Relaxed structures: Ga4PAs2Sb

One point defect at a time was put into strained Ga4PAs2Sb: Sb-on-As antisite (site 1 of 2); Ga vacancy (next to 3 As and 1 Sb). The perfect cell has 32 atoms. Its lattice was held, and the atoms relaxed.

Ga4PAs2Sb (Pm), under -2.4% of biaxial strain in the (001) plane (on the ordered crystal's own axes), relaxed in PBE (VASP):
{"group": "Pm", "cell": {"a": 5.659, "b": 4.003, "c": 8.331, "beta": 90.03}, "sites": [["As", "1a", 0.2461, 0, 0.0067], ["As", "1b", 0.7472, 0.5, 0.2546], ["Ga", "1a", 0.0346, 0, 0.7414], ["Ga", "1a", 0.9991, 0, 0.2572], ["Ga", "1b", 0.4809, 0.5, 0.4876], ["Ga", "1b", 0.4981, 0.5, 0.0137], ["P", "1a", 0.2479, 0, 0.4919], ["Sb", "1b", 0.7461, 0.5, 0.7471]]}

A neutral Sb-on-As antisite (site 1 of 2) in Ga4PAs2Sb (Pm), under -2.4% of biaxial strain in the (001) plane (on the ordered crystal's own axes), 32-atom cell, relaxed in PBE (VASP):
32
Lattice="-5.6592 8.0059 -0.0001 -5.6592 -8.0059 -0.0001 5.654 0 8.3307" pbc="T T T"
Sb -9.939 0 0.04
As -4.265 -3.965 0.059
Ga -8.429 -2.11 0.117
Ga -2.836 -1.979 0.118
As -4.267 0 0.051
Ga -2.836 1.979 0.118
Ga -8.429 2.11 0.117
As -4.265 3.965 0.059
As -7.075 -2.015 2.14
As -1.448 -2.016 2.139
Ga -5.668 0 2.111
As -7.075 2.015 2.14
As -1.448 2.016 2.139
Ga -5.655 -4.007 2.154
Ga -0.069 0 2.249
Ga -5.655 4.007 2.154
P -4.254 0 4.044
Ga -2.952 -5.996 4.062
P -4.261 -4.004 4.099
Ga -2.952 -2.014 4.066
P 1.399 0 4.134
Ga -2.952 2.014 4.066
P -4.261 4.004 4.099
Ga -2.952 5.996 4.062
Ga -5.533 0 6.041
Sb -1.457 -5.987 6.213
Ga 0.205 -4.007 6.173
Sb -1.425 -2.015 6.21
Ga 0.188 0 6.196
Sb -1.425 2.015 6.21
Ga 0.205 4.007 6.173
Sb -1.457 5.987 6.213

A neutral Ga vacancy (next to 3 As and 1 Sb) in Ga4PAs2Sb (Pm), under -2.4% of biaxial strain in the (001) plane (on the ordered crystal's own axes), 32-atom cell, relaxed in PBE (VASP):
31
Lattice="-5.6592 8.0059 -0.0001 -5.6592 -8.0059 -0.0001 5.654 0 8.3307" pbc="T T T"
As -4.043 -4.237 0.031
As -9.702 0.234 0.03
Ga -2.891 -2.053 0.115
Ga -8.55 -1.95 0.115
As -4.294 0.002 0.058
Ga -2.829 2.001 0.129
As -4.294 4.001 0.058
As -7.265 2.001 1.851
Ga -5.601 -4.021 2.065
As -7.07 -2.01 2.093
As -1.41 -1.993 2.093
Ga 0.058 0.018 2.065
Ga -5.746 0.088 2.143
As -1.405 2.001 2.149
Ga -5.746 3.915 2.143
Ga -2.883 -6.004 3.951
Ga -2.954 -2.002 4.041
Ga -2.954 6.005 4.041
P -4.271 -4.037 4.091
P -4.27 0.017 4.088
P 1.388 0.034 4.091
P -4.27 3.986 4.088
Ga -2.887 2.001 4.168
Sb -1.43 -6.004 6.198
Ga 0.313 -3.991 6.243
Sb -1.448 -1.988 6.232
Ga -5.346 -0.012 6.243
Ga 0.153 0.137 6.186
Ga 0.153 3.866 6.186
Sb -1.448 5.991 6.232
Sb -1.804 2.001 6.636
